Trigonal Co6NiTa2Si2 from first principles

Co6NiTa2Si2 was modelled from Co6NiGe2Si2 (P3m1; itself made from Co7Ge4 by substitution) by replacing Ge by Ta.

Our DFT code relaxed the cell in r2SCAN, with our DFT code's soft PAW datasets, plane waves to 500 eV, Gaussian smearing of 0.1 eV. That geometry also served for the hybrid HSE06 (our DFT code). A copy was also relaxed with PBEsol (our DFT code) and the machine-learned potential SevenNet-l3i5.

Computing times, on virtual CPUs of a shared Intel Xeon server
Method | k-points | One run
r2SCAN (our DFT code) | 9×9×3 | 2.4 min on 1 CPU
r2SCAN (VASP) | 9×9×3 | not given
PBEsol (our DFT code) | 9×9×3 | 75 s on 1 CPU
mBEEF (VASP) | 9×9×3 | not given
SCAN (VASP) | 9×9×3 | not given
HSE06 (our DFT code) | 9×9×3 | 5.1 min on 6 CPUs
SevenNet-l3i5 | n/a | 1.1 s on 1 CPU
PBEsol+DMFT (w2dynamics) | 12×12×4 | not given
One run is the wall time to compute the 11-atom cell from scratch, at fixed geometry with those k-points, plus any analysis of its bands, orbitals and charges, which differs between methods. DMFT's k-points and times are for primitive cells, which can have fewer atoms, and one run covers its bands and all the iterations of its loop.

A machine-learned potential finds that this structure, once disturbed, distorts and gains at least 20 meV per atom. The properties listed below are for a state with no moment on Co or Ni. HSE06 tends to make a metal's bands too wide and its moments too large, so a GGA is often nearer to measurement. The density of states is a broadened average over interpolated bands, and can be 20% or more from the value at the Fermi level itself.

Trigonal, P3m1 (No. 156), with a = 3.929 Å, c = 9.814 Å
Si 1c (2/3, 1/3, 0.776), 1b (1/3, 2/3, 0.512)
Co 1a (0, 0, 0.866), 1a (0, 0, 0.123), 1a (0, 0, 0.622), 1c (2/3, 1/3, 0.489), 1b (1/3, 2/3, 0.741), 1b (1/3, 2/3, 0.278)
Ni 1a (0, 0, 0.381)
Ta 1c (2/3, 1/3, 0.219), 1b (1/3, 2/3, 0.994)

At 0 K, SevenNet-l3i5 finds it unstable, with imaginary vibration in a supercell of 44 atoms (down to 53i cm⁻¹).

Property | r2SCAN | HSE06 | PBEsol | SevenNet-l3i5
Formation energy (eV/atom) | −0.107 | n/a | −0.294 | −0.324
Volume per atom (Å³) | 11.93 | n/a | 11.85 | 12.44
Bulk modulus (GPa) | n/a | n/a | n/a | 216
Density of states within 0.4 eV of E_F (states/eV per atom) | 0.83 | 0.44 | 0.91 | n/a

It has no band gap in r2SCAN, and the states at the Fermi level are mainly Co d. It has none in HSE06 either. Dynamical mean-field theory (PBEsol+DMFT in w2dynamics; U = 7.3 eV and J = 0.88 eV on Co d; U = 8.5 eV and J = 0.93 eV on Ni d) describes the paramagnet at 600 K. Such results depend on U and J. The paramagnet is a Fermi liquid. It has a mass enhancement of 1.4 and no large unscreened d moment.